Crystal record: CaBr2Cl2 (P-1)

CaBr2Cl2 was built from SrCl4 (P-1) by replacing Sr by Ca, then replacing 50% of the Cl by Br in an ordered pattern.

Method
r2SCAN: meta-GGA DFT (our DFT code), gave the structure
HSE06: hybrid DFT (Quantum ESPRESSO), at the r2SCAN geometry
PBEsol: plane-wave DFT (our DFT code), relaxed for itself

Computing times, on virtual CPUs of a shared AMD EPYC server
Method | k-points | One run
r2SCAN (our DFT code) | 6×4×4 | 1.7 min on 1 CPU
PBEsol (our DFT code) | 6×4×4 | 61 s on 1 CPU
r2SCAN+D4 (our DFT code) | 6×4×4 | 50 s on 1 CPU
TASK (GPAW) | 6×4×4 | not given
PBE0 (Quantum ESPRESSO) | 3×2×2 | not given
HSE06 (Quantum ESPRESSO) | 3×2×2 | not given
One run is the wall time to compute the 10-atom cell from scratch, at fixed geometry with those k-points, plus any analysis of its bands, orbitals and charges, which differs between methods.

The HSE06 k-mesh misses a band edge, which was reached by a step of 0.09 eV along the r2SCAN bands. The formation energy's elemental references include the Br2 molecule.

Structure
The crystal is triclinic, P-1 (No. 2), with a = 5.636 Å, b = 7.625 Å, c = 8.120 Å, α = 66.3°, β = 86.9°, γ = 69.3°. Its sites are Cl 2i (0.183, 0.994, 0.171), 2i (0.375, 0.306, 0.430); Br 2i (0.716, 0.536, 0.136), 2i (0.111, 0.160, 0.613); Ca 2i (0.153, 0.666, 0.111). Ca has 4 Br at 2.91 to 3.10 and 3 Cl at 2.78 to 2.83 Å.

Properties
Property | Method and value
Band gap (eV) | r2SCAN gives 2.66, HSE06 gives 3.56, PBEsol gives 2.38
Formation energy (eV/atom) | r2SCAN gives −1.590, PBEsol gives −1.463
Volume per atom (Å³) | r2SCAN gives 29.73, PBEsol gives 28.76
Mean static permittivity | r2SCAN gives 8.5, PBEsol gives 8.9
Bulk modulus (GPa) | PBEsol gives 13
Harmonic-mean hole mass (m_e) | r2SCAN gives 1.74, PBEsol gives 1.76

In r2SCAN the gap is nearly direct; the valence edge is mainly Br p and Cl p; the conduction edge is mainly Br p and Cl p.

Stability
At 0 K, r2SCAN finds no imaginary vibration at the zone centre. Its r2SCAN energy of mixing from CaCl4 and CaBr4 in the P-1 structure is −12 meV/atom.